Relaxed structures: Au3In3Sn

In Au3In3Sn, one Sn atom in 4 was replaced by Si, Ge or Bi. All runs used one cell of 28 atoms, in which the atoms and the lattice relaxed.

Au3In3Sn (R-3), relaxed in PBEsol:
{"group": "R-3", "cell": {"a": 8.224, "c": 16.856}, "sites": [["Au", "18f", 0.01, 0.6319, 0.4302], ["In", "18f", 0.0087, 0.736, 0.6005], ["Sn", "6c", 0, 0, 0.1606]]}

Au3In3Sn (R-3), relaxed in r2SCAN+SOC:
{"group": "R-3", "cell": {"a": 8.189, "c": 17.302}, "sites": [["Au", "18f", 0.0101, 0.636, 0.4287], ["In", "18f", 0.0094, 0.7285, 0.6017], ["Sn", "6c", 0, 0, 0.1626]]}

Au3In3Sn (R-3), relaxed in HSE06:
{"group": "R-3", "cell": {"a": 8.276, "c": 17.173}, "sites": [["Au", "18f", 0.0102, 0.6354, 0.4313], ["In", "18f", 0.0094, 0.7328, 0.6029], ["Sn", "6c", 0, 0, 0.1609]]}

Si substituting for Sn in Au3In3Sn (R-3), 1 in 4, relaxed in r2SCAN:
{"group": "R3", "cell": {"a": 8.121, "c": 34.783}, "sites": [["Au", "9b", 0.0157, 0.3716, 0.2862], ["Au", "9b", 0.0202, 0.6327, 0.7172], ["Au", "9b", 0.0208, 0.2845, 0.1169], ["Au", "9b", 0.0483, 0.7072, 0.5465], ["In", "9b", 0.0069, 0.2676, 0.1977], ["In", "9b", 0.0546, 0.6822, 0.9703], ["In", "9b", 0.0687, 0.3931, 0.3665], ["In", "9b", 0.0838, 0.7004, 0.4668], ["Si", "3a", 0, 0, 0.0792], ["Sn", "3a", 0, 0, 0.4177], ["Sn", "3a", 0, 0, 0.5805], ["Sn", "3a", 0, 0, 0.9188]]}

Si substituting for Sn in Au3In3Sn (R-3), 1 in 4, relaxed in PBEsol:
{"group": "R3", "cell": {"a": 8.128, "c": 33.726}, "sites": [["Au", "9b", 0.0146, 0.3728, 0.2845], ["Au", "9b", 0.0188, 0.6317, 0.7178], ["Au", "9b", 0.0297, 0.2861, 0.1165], ["Au", "9b", 0.0524, 0.7103, 0.5475], ["In", "9b", 0.0073, 0.2589, 0.1986], ["In", "9b", 0.0591, 0.6806, 0.9696], ["In", "9b", 0.0713, 0.3964, 0.3665], ["In", "9b", 0.0977, 0.697, 0.4665], ["Si", "3a", 0, 0, 0.0782], ["Sn", "3a", 0, 0, 0.4197], ["Sn", "3a", 0, 0, 0.5794], ["Sn", "3a", 0, 0, 0.9197]]}

Si substituting for Sn in Au3In3Sn (R-3), 1 in 4, relaxed in HSE06:
{"group": "R3", "cell": {"a": 8.186, "c": 34.266}, "sites": [["Au", "9b", 0.0157, 0.3705, 0.2844], ["Au", "9b", 0.0192, 0.6352, 0.7185], ["Au", "9b", 0.0222, 0.2806, 0.1158], ["Au", "9b", 0.0475, 0.7059, 0.5485], ["In", "9b", 0.0071, 0.2631, 0.1974], ["In", "9b", 0.0568, 0.6823, 0.9706], ["In", "9b", 0.0692, 0.3936, 0.3658], ["In", "9b", 0.0939, 0.7019, 0.4677], ["Si", "3a", 0, 0, 0.0763], ["Sn", "3a", 0, 0, 0.4189], ["Sn", "3a", 0, 0, 0.5796], ["Sn", "3a", 0, 0, 0.9196]]}

Ge substituting for Sn in Au3In3Sn (R-3), 1 in 4, relaxed in r2SCAN:
{"group": "R3", "cell": {"a": 8.175, "c": 34.556}, "sites": [["Au", "9b", 0.0107, 0.3692, 0.285], ["Au", "9b", 0.0257, 0.3951, 0.7852], ["Au", "9b", 0.0365, 0.6982, 0.05], ["Au", "9b", 0.0505, 0.7073, 0.5457], ["Ge", "3a", 0, 0, 0.0815], ["In", "9b", 0.0077, 0.2863, 0.6994], ["In", "9b", 0.0087, 0.2679, 0.1991], ["In", "9b", 0.054, 0.6764, 0.9694], ["In", "9b", 0.0824, 0.6835, 0.4658], ["Sn", "3a", 0, 0, 0.4203], ["Sn", "3a", 0, 0, 0.5803], ["Sn", "3a", 0, 0, 0.9189]]}

Ge substituting for Sn in Au3In3Sn (R-3), 1 in 4, relaxed in PBEsol:
{"group": "R3", "cell": {"a": 8.176, "c": 33.582}, "sites": [["Au", "9b", 0.0111, 0.3728, 0.2842], ["Au", "9b", 0.0259, 0.3976, 0.7842], ["Au", "9b", 0.0402, 0.7049, 0.0505], ["Au", "9b", 0.0518, 0.7086, 0.5474], ["Ge", "3a", 0, 0, 0.0802], ["In", "9b", 0.0053, 0.2753, 0.6998], ["In", "9b", 0.0083, 0.261, 0.1993], ["In", "9b", 0.0612, 0.6765, 0.9686], ["In", "9b", 0.0894, 0.6833, 0.466], ["Sn", "3a", 0, 0, 0.421], ["Sn", "3a", 0, 0, 0.5795], ["Sn", "3a", 0, 0, 0.9196]]}

Ge substituting for Sn in Au3In3Sn (R-3), 1 in 4, relaxed in HSE06:
{"group": "R3", "cell": {"a": 8.232, "c": 34.167}, "sites": [["Au", "9b", 0.0115, 0.3705, 0.2838], ["Au", "9b", 0.0267, 0.3941, 0.7834], ["Au", "9b", 0.0374, 0.7021, 0.0511], ["Au", "9b", 0.0477, 0.7044, 0.5482], ["Ge", "3a", 0, 0, 0.0792], ["In", "9b", 0.0055, 0.2782, 0.6988], ["In", "9b", 0.009, 0.2665, 0.198], ["In", "9b", 0.0593, 0.6773, 0.9697], ["In", "9b", 0.0842, 0.6845, 0.4672], ["Sn", "3a", 0, 0, 0.4204], ["Sn", "3a", 0, 0, 0.5798], ["Sn", "3a", 0, 0, 0.9198]]}

Bi substituting for Sn in Au3In3Sn (R-3), 1 in 4, relaxed in r2SCAN:
{"group": "R3", "cell": {"a": 8.273, "c": 34.714}, "sites": [["Au", "9b", 0.0069, 0.3734, 0.2858], ["Au", "9b", 0.0324, 0.3408, 0.1202], ["Au", "9b", 0.0358, 0.6912, 0.5477], ["Au", "9b", 0.0424, 0.686, 0.0463], ["Bi", "3a", 0, 0, 0.0816], ["In", "9b", 0.0024, 0.7178, 0.8006], ["In", "9b", 0.0107, 0.2902, 0.1998], ["In", "9b", 0.0163, 0.2877, 0.6994], ["In", "9b", 0.0624, 0.6732, 0.9664], ["Sn", "3a", 0, 0, 0.4191], ["Sn", "3a", 0, 0, 0.5821], ["Sn", "3a", 0, 0, 0.9189]]}

Bi substituting for Sn in Au3In3Sn (R-3), 1 in 4, relaxed in PBEsol:
{"group": "R3", "cell": {"a": 8.282, "c": 33.688}, "sites": [["Au", "9b", 0.0066, 0.3776, 0.285], ["Au", "9b", 0.0338, 0.3397, 0.1191], ["Au", "9b", 0.0378, 0.6951, 0.5486], ["Au", "9b", 0.0439, 0.6895, 0.0474], ["Bi", "3a", 0, 0, 0.0814], ["In", "9b", 0.0015, 0.7221, 0.8002], ["In", "9b", 0.0091, 0.2832, 0.2001], ["In", "9b", 0.0151, 0.2807, 0.6999], ["In", "9b", 0.0706, 0.6728, 0.9661], ["Sn", "3a", 0, 0, 0.4191], ["Sn", "3a", 0, 0, 0.5814], ["Sn", "3a", 0, 0, 0.9191]]}

Bi substituting for Sn in Au3In3Sn (R-3), 1 in 4, relaxed in r2SCAN+SOC:
{"group": "R3", "cell": {"a": 8.282, "c": 34.287}, "sites": [["Au", "9b", 0.0066, 0.3726, 0.2852], ["Au", "9b", 0.0324, 0.3421, 0.1199], ["Au", "9b", 0.0356, 0.6909, 0.5481], ["Au", "9b", 0.0409, 0.6828, 0.0468], ["Bi", "3a", 0, 0, 0.0816], ["In", "9b", 0.0028, 0.7192, 0.8005], ["In", "9b", 0.0112, 0.2895, 0.1999], ["In", "9b", 0.0176, 0.2887, 0.6993], ["In", "9b", 0.0637, 0.6733, 0.9664], ["Sn", "3a", 0, 0, 0.419], ["Sn", "3a", 0, 0, 0.5823], ["Sn", "3a", 0, 0, 0.9187]]}

Bi substituting for Sn in Au3In3Sn (R-3), 1 in 4, relaxed in HSE06:
{"group": "R3", "cell": {"a": 8.342, "c": 34.218}, "sites": [["Au", "9b", 0.0063, 0.3733, 0.2842], ["Au", "9b", 0.0317, 0.3417, 0.1184], ["Au", "9b", 0.0347, 0.6912, 0.5491], ["Au", "9b", 0.0408, 0.6847, 0.0482], ["Bi", "3a", 0, 0, 0.0814], ["In", "9b", 0.0028, 0.7204, 0.8012], ["In", "9b", 0.0104, 0.2874, 0.199], ["In", "9b", 0.0168, 0.285, 0.6986], ["In", "9b", 0.0666, 0.6728, 0.9673], ["Sn", "3a", 0, 0, 0.4194], ["Sn", "3a", 0, 0, 0.5814], ["Sn", "3a", 0, 0, 0.9193]]}
